Relaxed structures: Ti5CoIn2N2

The amount of Zr in Ti5CoIn2N2 was varied, by putting it in place of one Ti atom (site 2 of 2) in cells of 40 and 10 atoms. In each cell the atoms and the lattice relaxed.

Zr substituting for Ti (site 2 of 2) in Ti5CoIn2N2 (I4/mmm), 5% Zr, spin-polarized, not the ground state, relaxed in PBEsol:
{"group": "C2/m", "cell": {"a": 18.032, "b": 8.28, "c": 8.393, "beta": 117.63}, "sites": [["Co", "4i", 0.1252, 0, 0.3775], ["Co", "4i", 0.1254, 0.5, 0.8645], ["In", "8j", 0.1259, 0.2484, 0.6254], ["In", "8j", 0.126, 0.2445, 0.1276], ["N", "4i", 0.0046, 0, 0.2544], ["N", "4i", 0.0047, 0.5, 0.7437], ["N", "4i", 0.245, 0.5, 0.9952], ["N", "4i", 0.2453, 0, 0.4957], ["Ti", "2a", 0, 0, 0], ["Ti", "2c", 0, 0, 0.5], ["Ti", "2d", 0, 0.5, 0.5], ["Ti", "4e", 0.25, 0.25, 0], ["Ti", "4f", 0.25, 0.25, 0.5], ["Ti", "4i", 0.1255, 0.5, 0.3791], ["Ti", "4i", 0.1256, 0, 0.874], ["Ti", "4i", 0.2476, 0.5, 0.2476], ["Ti", "4i", 0.2498, 0.5, 0.7498], ["Ti", "8j", 0.0005, 0.2481, 0.7469], ["Zr", "2b", 0, 0.5, 0]]}

Zr substituting for Ti (site 2 of 2) in Ti5CoIn2N2 (I4/mmm), 20% Zr, spin-polarized, not the ground state, relaxed in PBEsol:
10
Lattice="3.9773 0 -4.3046 3.9931 -4.1558 0.0148 -3.9931 -4.1558 -0.0148" pbc="T T T"
N 2.059 -6.234 -2.246
Ti 1.989 -4.156 -2.152
Co -0.008 -2.078 -2.16
Ti 1.989 0 -2.152
N 1.919 -2.078 -2.059
Ti 3.985 -2.078 -2.145
In 0 -4.156 0
Zr -1.997 -2.078 -0.007
Ti 1.997 -2.078 0.007
In 0 0 0
